Relaxed structures: Sc6Ge2PS3

One point defect at a time was put into Sc6Ge2PS3: Ge vacancy; S-on-Ge antisite. The perfect cell has 36 atoms. Its lattice was held, and the atoms relaxed.

Sc6Ge2PS3 (C2/m), relaxed in r2SCAN:
{"group": "C2/m", "cell": {"a": 16.505, "b": 3.767, "c": 7.583, "beta": 103.66}, "sites": [["Ge", "4i", 0.1669, 0.5, 0.3334], ["P", "2a", 0, 0, 0], ["S", "2c", 0, 0, 0.5], ["S", "4i", 0.1655, 0.5, 0.8346], ["Sc", "4i", 0.0018, 0.5, 0.2441], ["Sc", "4i", 0.1643, 0, 0.0839], ["Sc", "4i", 0.1657, 0, 0.5833]]}

Sc6Ge2PS3 (C2/m), relaxed in PBEsol:
{"group": "C2/m", "cell": {"a": 16.297, "b": 3.711, "c": 7.491, "beta": 103.74}, "sites": [["Ge", "4i", 0.1674, 0.5, 0.3345], ["P", "2a", 0, 0, 0], ["S", "2c", 0, 0, 0.5], ["S", "4i", 0.1658, 0.5, 0.8348], ["Sc", "4i", 0.0008, 0.5, 0.2447], ["Sc", "4i", 0.1643, 0, 0.5868], ["Sc", "4i", 0.1646, 0, 0.0806]]}

A neutral Ge vacancy in Sc6Ge2PS3 (C2/m), 36-atom cell, relaxed in r2SCAN:
35
Lattice="-1.7975 3.767 7.3674 -6.4552 1.8835 -7.3745 -8.2526 -5.6505 -0.0072" pbc="T T T"
S -9.484 -0.001 -6.158
Ge -12.534 -1.9 -4.901
Sc -9.928 -1.846 -4.353
S -7.377 -1.905 -3.682
S -7.341 1.885 -3.688
Sc -13.015 -0.009 -3.081
Sc -4.819 1.884 -3.087
Ge -10.404 -0.029 -2.467
Sc -7.785 -3.77 -1.785
Sc -7.84 -0.01 -1.806
Sc -7.849 3.778 -1.802
S -13.449 -1.9 -1.232
S -5.194 0.018 -1.224
Sc -10.818 -1.843 -0.593
Sc -2.571 -0.04 -0.578
Sc -10.81 1.884 -0.628
P -8.269 -5.636 -0.024
P -8.264 -1.899 -0.023
P -8.251 1.885 -0.009
Sc -5.691 -1.878 0.615
Sc -13.943 -0.001 0.615
Sc -5.696 1.88 0.611
S -11.281 -0.012 1.217
S -3.029 1.896 1.204
Sc -8.666 -3.767 1.775
Sc -8.662 0.007 1.793
Sc -8.67 3.762 1.784
Ge -6.1 -0.001 2.455
Ge -6.085 3.783 2.472
Sc -11.735 -1.921 3.019
Sc -3.484 0.001 3.065
S -9.173 -1.865 3.685
Sc -6.569 1.892 4.296
Ge -3.956 1.914 4.904
S -7.039 -0.001 6.141

A neutral Ge vacancy in Sc6Ge2PS3 (C2/m), 36-atom cell, relaxed in PBEsol:
35
Lattice="-1.7803 3.7106 7.276 -6.3684 1.8553 -7.2769 -8.1487 -5.5659 -0.001" pbc="T T T"
S -9.364 -0.002 -6.075
Ge -12.371 -1.869 -4.827
Sc -9.777 -1.832 -4.304
S -7.277 -1.873 -3.631
S -7.24 1.857 -3.636
Sc -12.878 -0.01 -3.006
Sc -4.762 1.854 -3.017
Ge -10.276 -0.024 -2.437
Sc -7.682 -3.712 -1.763
Sc -7.721 -0.01 -1.786
Sc -7.731 3.721 -1.78
S -13.28 -1.868 -1.205
S -5.129 0.014 -1.203
Sc -10.689 -1.824 -0.568
Sc -2.547 -0.031 -0.555
Sc -10.687 1.855 -0.591
P -8.162 -5.555 -0.013
P -8.158 -1.867 -0.013
P -8.148 1.855 -0.004
Sc -5.606 -1.848 0.586
Sc -13.753 -0.002 0.595
Sc -5.611 1.85 0.579
S -11.143 -0.013 1.199
S -2.998 1.871 1.198
Sc -8.581 -3.709 1.766
Sc -8.577 0.008 1.785
Sc -8.584 3.701 1.775
Ge -6.019 0 2.436
Ge -6.009 3.723 2.448
Sc -11.565 -1.879 2.978
Sc -3.409 0.002 3.004
S -9.056 -1.839 3.645
Sc -6.519 1.865 4.275
Ge -3.915 1.881 4.838
S -6.955 -0.001 6.07

A neutral S-on-Ge antisite in Sc6Ge2PS3 (C2/m), 36-atom cell, relaxed in r2SCAN:
36
Lattice="-1.7975 3.767 7.3674 -6.4552 1.8835 -7.3745 -8.2526 -5.6505 -0.0072" pbc="T T T"
S -9.488 -0.002 -6.157
Ge -12.552 -1.883 -4.92
Sc -9.965 -1.873 -4.296
S -7.379 -1.899 -3.679
S -7.343 1.883 -3.691
Sc -13.023 -0.001 -3.078
Sc -4.758 1.885 -3.104
S -10.395 -3.767 -2.452
Ge -10.408 0 -2.464
Sc -7.827 -3.769 -1.773
Sc -7.837 0.001 -1.807
Sc -7.838 3.767 -1.808
S -13.448 -1.897 -1.238
S -5.194 0.014 -1.233
Sc -10.798 -1.863 -0.633
Sc -2.545 -0.023 -0.627
Sc -10.816 1.885 -0.616
P -8.257 -5.647 -0.014
P -8.257 -1.888 -0.014
P -8.254 1.884 -0.007
Sc -5.688 -1.878 0.61
Sc -13.935 0.002 0.607
Sc -5.692 1.878 0.608
S -11.29 -0.007 1.229
S -3.028 1.892 1.194
Sc -8.675 -3.769 1.786
Sc -8.665 0.003 1.792
Sc -8.672 3.766 1.785
Ge -6.098 -0.002 2.451
Ge -6.098 3.769 2.453
Sc -11.764 -1.893 3.071
Sc -3.483 0 3.055
S -9.176 -1.868 3.687
Sc -6.57 1.882 4.293
Ge -3.954 1.884 4.905
S -7.027 0 6.144

A neutral S-on-Ge antisite in Sc6Ge2PS3 (C2/m), 36-atom cell, relaxed in PBEsol:
36
Lattice="-1.7803 3.7106 7.276 -6.3684 1.8553 -7.2769 -8.1487 -5.5659 -0.001" pbc="T T T"
S -9.369 -0.004 -6.073
Ge -12.39 -1.85 -4.847
Sc -9.813 -1.862 -4.242
S -7.28 -1.869 -3.629
S -7.242 1.855 -3.64
Sc -12.885 -0.001 -3.004
Sc -4.698 1.857 -3.034
S -10.265 -3.711 -2.418
Ge -10.28 0.007 -2.433
Sc -7.73 -3.712 -1.755
Sc -7.719 0.003 -1.787
Sc -7.72 3.709 -1.786
S -13.277 -1.867 -1.21
S -5.128 0.012 -1.214
Sc -10.668 -1.85 -0.611
Sc -2.519 -0.007 -0.609
Sc -10.695 1.855 -0.576
P -8.149 -5.565 -0.003
P -8.15 -1.857 -0.004
P -8.151 1.856 -0.002
Sc -5.602 -1.848 0.581
Sc -13.746 0.001 0.59
Sc -5.609 1.849 0.579
S -11.151 -0.01 1.217
S -2.998 1.867 1.185
Sc -8.588 -3.711 1.777
Sc -8.577 0.005 1.782
Sc -8.587 3.706 1.776
Ge -6.016 -0.002 2.433
Ge -6.023 3.708 2.429
Sc -11.595 -1.848 3.036
Sc -3.407 0 2.992
S -9.061 -1.842 3.646
Sc -6.519 1.855 4.269
Ge -3.913 1.848 4.839
S -6.94 0 6.073
